Relaxed structures: TaPt2S2Se4

A uniaxial stress strained TaPt2S2Se4 along [11-20]. Positive strain is tensile. Indices refer to the conventional cell of the ordered crystal (P3m1). The atoms and the rest of the lattice relaxed, so that the only stress is the imposed one.

TaPt2S2Se4 (P3m1), relaxed in rev-vdW-DF2 (VASP):
{"group": "P3m1", "cell": {"a": 3.611, "c": 16.835}, "sites": [["Pt", "1a", 0, 0, 0.0044], ["Pt", "1a", 0, 0, 0.6731], ["S", "1b", "1/3", "2/3", 0.0776], ["S", "1c", "2/3", "1/3", 0.2375], ["Se", "1b", "1/3", "2/3", 0.4174], ["Se", "1b", "1/3", "2/3", 0.7555], ["Se", "1c", "2/3", "1/3", 0.5904], ["Se", "1c", "2/3", "1/3", 0.9232], ["Ta", "1a", 0, 0, 0.321]]}

TaPt2S2Se4 (P3m1), -1% uniaxial strain along [11-20], relaxed in r2SCAN+D3(BJ) (VASP):
{"group": "Cm", "cell": {"a": 6.236, "b": 3.555, "c": 17.193, "beta": 90.4}, "sites": [["Pt", "2a", 0.0009, 0, 0.9942], ["Pt", "2a", 0.4995, 0.5, 0.3285], ["S", "2a", 0.1674, 0.5, 0.9226], ["S", "2a", 0.3334, 0, 0.7604], ["Se", "2a", 0.1659, 0.5, 0.585], ["Se", "2a", 0.1662, 0.5, 0.2481], ["Se", "2a", 0.3327, 0, 0.409], ["Se", "2a", 0.3342, 0, 0.0734], ["Ta", "2a", 0.4998, 0.5, 0.6788]]}

TaPt2S2Se4 (P3m1), -1% uniaxial strain along [11-20], relaxed in rev-vdW-DF2 (VASP):
{"group": "Cm", "cell": {"a": 6.271, "b": 3.575, "c": 16.937, "beta": 90.41}, "sites": [["Pt", "2a", 0.001, 0, 0.9949], ["Pt", "2a", 0.4995, 0.5, 0.3275], ["S", "2a", 0.1675, 0.5, 0.9217], ["S", "2a", 0.3333, 0, 0.7625], ["Se", "2a", 0.1657, 0.5, 0.5829], ["Se", "2a", 0.1662, 0.5, 0.245], ["Se", "2a", 0.3328, 0, 0.4101], ["Se", "2a", 0.3343, 0, 0.0762], ["Ta", "2a", 0.4997, 0.5, 0.6791]]}

TaPt2S2Se4 (P3m1), +1% uniaxial strain along [11-20], relaxed in r2SCAN+D3(BJ) (VASP):
{"group": "Cm", "cell": {"a": 6.202, "b": 3.626, "c": 17.019, "beta": 90.42}, "sites": [["Pt", "2a", 0.0011, 0, 0.9952], ["Pt", "2a", 0.4992, 0.5, 0.3277], ["S", "2a", 0.1669, 0.5, 0.7604], ["S", "2a", 0.3342, 0, 0.9236], ["Se", "2a", 0.166, 0.5, 0.4082], ["Se", "2a", 0.1678, 0.5, 0.0742], ["Se", "2a", 0.3324, 0, 0.5846], ["Se", "2a", 0.3325, 0, 0.2475], ["Ta", "2a", 0.4999, 0.5, 0.6787]]}

TaPt2S2Se4 (P3m1), +1% uniaxial strain along [11-20], relaxed in rev-vdW-DF2 (VASP):
{"group": "Cm", "cell": {"a": 6.239, "b": 3.647, "c": 16.738, "beta": 90.4}, "sites": [["Pt", "2a", 0.001, 0, 0.9965], ["Pt", "2a", 0.4994, 0.5, 0.3261], ["S", "2a", 0.1668, 0.5, 0.7627], ["S", "2a", 0.3342, 0, 0.9232], ["Se", "2a", 0.166, 0.5, 0.4088], ["Se", "2a", 0.1676, 0.5, 0.0776], ["Se", "2a", 0.3325, 0, 0.5824], ["Se", "2a", 0.3328, 0, 0.2437], ["Ta", "2a", 0.4998, 0.5, 0.6791]]}

TaPt2S2Se4 (P3m1), +2% uniaxial strain along [11-20], relaxed in r2SCAN+D3(BJ) (VASP):
{"group": "Cm", "cell": {"a": 6.186, "b": 3.662, "c": 16.93, "beta": 90.83}, "sites": [["Pt", "2a", 0.0021, 0, 0.9957], ["Pt", "2a", 0.4985, 0.5, 0.3272], ["S", "2a", 0.1671, 0.5, 0.7605], ["S", "2a", 0.3349, 0, 0.9241], ["Se", "2a", 0.1653, 0.5, 0.4077], ["Se", "2a", 0.1688, 0.5, 0.0747], ["Se", "2a", 0.3315, 0, 0.5844], ["Se", "2a", 0.3317, 0, 0.2471], ["Ta", "2a", 0.4999, 0.5, 0.6787]]}

TaPt2S2Se4 (P3m1), +2% uniaxial strain along [11-20], relaxed in rev-vdW-DF2 (VASP):
{"group": "Cm", "cell": {"a": 6.223, "b": 3.683, "c": 16.633, "beta": 90.79}, "sites": [["Pt", "2a", 0.0019, 0, 0.9972], ["Pt", "2a", 0.4988, 0.5, 0.3255], ["S", "2a", 0.1669, 0.5, 0.7627], ["S", "2a", 0.3349, 0, 0.9238], ["Se", "2a", 0.1655, 0.5, 0.4083], ["Se", "2a", 0.1685, 0.5, 0.0783], ["Se", "2a", 0.3317, 0, 0.582], ["Se", "2a", 0.3322, 0, 0.2431], ["Ta", "2a", 0.4997, 0.5, 0.679]]}

TaPt2S2Se4 (P3m1), +2% uniaxial strain along [11-20], other dimensions held, relaxed in r2SCAN+D3(BJ) (VASP):
{"group": "Cm", "cell": {"a": 6.219, "b": 3.662, "c": 17.105, "beta": 90.0}, "sites": [["Pt", "2a", 0.0016, 0, 0.0045], ["Pt", "2a", 0.4981, 0.5, 0.6726], ["S", "2a", 0.1654, 0.5, 0.2405], ["S", "2a", 0.3366, 0, 0.0752], ["Se", "2a", 0.1625, 0.5, 0.5932], ["Se", "2a", 0.166, 0.5, 0.9266], ["Se", "2a", 0.3337, 0, 0.7517], ["Se", "2a", 0.3354, 0, 0.4144], ["Ta", "2a", 0.0006, 0, 0.3212]]}

TaPt2S2Se4 (P3m1), +2% uniaxial strain along [11-20], other dimensions held, relaxed in rev-vdW-DF2 (VASP):
{"group": "Cm", "cell": {"a": 6.255, "b": 3.683, "c": 16.836, "beta": 90.0}, "sites": [["Pt", "2a", 0.0025, 0, 0.0033], ["Pt", "2a", 0.4982, 0.5, 0.674], ["S", "2a", 0.1644, 0.5, 0.2385], ["S", "2a", 0.3375, 0, 0.0756], ["Se", "2a", 0.1626, 0.5, 0.5924], ["Se", "2a", 0.1669, 0.5, 0.9234], ["Se", "2a", 0.3338, 0, 0.7552], ["Se", "2a", 0.3345, 0, 0.4167], ["Ta", "2a", 0.4996, 0.5, 0.321]]}
